Relaxed structures: La2FeZnC

In La2FeZnC, one Zn atom in 6 was replaced by Ga or In. All runs used one cell of 30 atoms, in which the atoms and the lattice relaxed.

La2FeZnC (P4/mmm), relaxed in PBEsol:
{"group": "P4/mmm", "cell": {"a": 5.259, "c": 3.643}, "sites": [["C", "1b", 0, 0, 0.5], ["Fe", "1a", 0, 0, 0], ["La", "2e", 0, 0.5, 0.5], ["Zn", "1c", 0.5, 0.5, 0]]}

Ga substituting for Zn in La2FeZnC (P4/mmm), 1 in 6, spin-polarized, relaxed in PBEsol (doubtful):
{"group": "I4/mmm", "cell": {"a": 7.449, "c": 21.902}, "sites": [["C", "4d", 0, 0.5, 0.25], ["C", "8g", 0, 0.5, 0.0837], ["Fe", "4c", 0, 0.5, 0], ["Fe", "8g", 0, 0.5, 0.1668], ["Ga", "2b", 0, 0, 0.5], ["La", "8f", 0.25, 0.25, 0.25], ["La", "16m", 0.25, 0.25, 0.4165], ["Zn", "2a", 0, 0, 0], ["Zn", "4e", 0, 0, 0.167], ["Zn", "4e", 0, 0, 0.333]]}

In substituting for Zn in La2FeZnC (P4/mmm), 1 in 6, spin-polarized, relaxed in PBEsol (doubtful):
{"group": "I4/mmm", "cell": {"a": 7.472, "c": 21.948}, "sites": [["C", "4d", 0, 0.5, 0.25], ["C", "8g", 0, 0.5, 0.0837], ["Fe", "4c", 0, 0.5, 0], ["Fe", "8g", 0, 0.5, 0.1668], ["In", "2b", 0, 0, 0.5], ["La", "8f", 0.25, 0.25, 0.25], ["La", "16m", 0.246, 0.246, 0.0853], ["Zn", "2a", 0, 0, 0], ["Zn", "4e", 0, 0, 0.1693], ["Zn", "4e", 0, 0, 0.3339]]}
